MoWRhCo (Pmmm)

This crystal was built from W2RhCo (P4/mmm) by making a 1 + 1 superlattice of W and Mo (100) planes.

Method
The geometry is from r2SCAN (our DFT code, 500 eV cutoff) under symmetry constraints. Values from the hybrid HSE06 (our DFT code), PBEsol (our DFT code) and the machine-learned potential SevenNet-l3i5 follow a separate relaxation.

Computing times, on virtual CPUs of a shared Intel Xeon server
Method | k-points | One run
r2SCAN (our DFT code) | 14×7×5 | 4.1 min on 2 CPUs
r2SCAN (VASP) | 14×7×5 | not given
PBEsol (our DFT code) | 14×7×5 | 3 min on 1 CPU
r2SCAN+rVV10 (our DFT code) | 14×7×5 | 3.3 min on 1 CPU
HSE06 (our DFT code) | 13×7×5 | 2.9 min on 8 CPUs
SevenNet-l3i5 | n/a | 1.6 s on 1 CPU
One run is the wall time to compute the 8-atom cell from scratch, at fixed geometry with those k-points, plus any analysis of its bands, orbitals and charges, which differs between methods.

The properties listed below are for a state with no moment on Co. HSE06 tends to make a metal's bands too wide and its moments too large, so a GGA is often nearer to measurement. The density of states is a broadened average over interpolated bands, and can be 20% or more from the value at the Fermi level itself.

Properties
Method | Formation energy (eV/atom) | Volume per atom (Å³) | Density of states within 0.4 eV of E_F (states/eV per atom)
r2SCAN | 0.018 | 13.67 | 0.68
HSE06 | 0.133 | 13.48 | 0.45
PBEsol | −0.083 | 13.50 | 0.75
SevenNet-l3i5 | −0.080 | 13.93 | n/a

It has no band gap in r2SCAN. It has none in HSE06 either.

Stability
At 0 K, PBEsol finds no imaginary vibration at the zone centre, though SevenNet-l3i5 finds it unstable, with imaginary vibration at the zone centre (down to 43i cm⁻¹).

Structure
The crystal is orthorhombic (Pmmm). Its primitive cell in JSON:
{"lattice_angstrom": [[-2.6898, 0.0, 0.0], [0.0, 0.0, -5.3782], [0.0, -7.5618, 0.0]], "species": ["Co", "Co", "Rh", "Rh", "Mo", "Mo", "W", "W"], "fractional": [[0.5, 0.7495, 0.0], [0.5, 0.2505, 0.0], [0.5, 0.75, 0.5], [0.5, 0.25, 0.5], [0.0, 0.0, 0.2383], [0.0, 0.0, 0.7617], [0.0, 0.5, 0.2372], [0.0, 0.5, 0.7628]]}